Crystal record: Hf5TiS6 (P-62m)

This crystal was modelled from TiS (P-6m2) by replacing 83.3% of the Ti by Hf in an ordered pattern.

How was it computed?
r2SCAN: meta-GGA DFT (our DFT code), gave the structure
HSE06: hybrid DFT (our DFT code), relaxed for itself
PBEsol: plane-wave DFT (our DFT code), relaxed for itself

Computing times, on virtual CPUs of a shared Intel Xeon server
Method | k-points | One run
r2SCAN (our DFT code) | 6×6×5 | 2 min on 1 CPU
PBEsol (our DFT code) | 6×6×5 | 56 s on 1 CPU
SCAN (VASP) | 6×6×5 | not given
mBEEF (VASP) | 6×6×5 | not given
HSE06 (our DFT code) | 6×6×5 | 75 s on 8 CPUs
PBEsol+DMFT (w2dynamics) | 6×6×6 | not given
One run is the wall time to compute the 12-atom cell from scratch, at fixed geometry with those k-points, plus any analysis of its bands, orbitals and charges, which differs between methods. DMFT's k-points and times are for primitive cells, which can have fewer atoms, and one run covers its bands and all the iterations of its loop.

The formation energy's elemental references include the S8 molecule. HSE06 tends to make a metal's bands too wide and its moments too large, so a GGA is often nearer to measurement. The density of states is a broadened average over interpolated bands, and can be 20% or more from the value at the Fermi level itself.

Where are the atoms?
{"space_group": "P-62m (No. 189)", "abc_angstrom": [5.853, 5.853, 6.794], "angles": [90, 90, 120], "sites": [["S", "6i", 0, 0.3296, 0.2535], ["Hf", "2c", 0.3333, 0.6667, 0], ["Hf", "2d", 0.3333, 0.6667, 0.5], ["Hf", "1a", 0, 0, 0], ["Ti", "1b", 0, 0, 0.5]]}

What is known of its stability?
At 0 K, r2SCAN finds no imaginary vibration at the zone centre. Its r2SCAN energy of mixing from TiS and HfS in the P-6m2 structure is +6 meV/atom.

What does the calculation predict?
Formation energy (eV/atom): r2SCAN gives −1.697, HSE06 gives −1.662, PBEsol gives −1.654
Volume per atom (Å³): r2SCAN gives 16.79, HSE06 gives 16.66, PBEsol gives 16.30
Bulk modulus (GPa): HSE06 gives 160, PBEsol gives 162
Density of states within 0.4 eV of E_F (states/eV per atom): r2SCAN gives 0.13, HSE06 gives 0.09, PBEsol gives 0.16
Shear modulus (GPa): HSE06 gives 106, PBEsol gives 102

It has no band gap in r2SCAN, and the states at the Fermi level are mainly Hf d and Ti d. It has none in HSE06 either. Dynamical mean-field theory (PBEsol+DMFT in w2dynamics; U = 3.7 eV and J = 0.57 eV on Ti d; a static U of 3 eV on S p) describes the paramagnet at 600 K. Such results depend on U and J, and some true Mott insulators stay metals. The paramagnet is a Fermi liquid. It has a mass enhancement of 1.0 and no large unscreened d moment.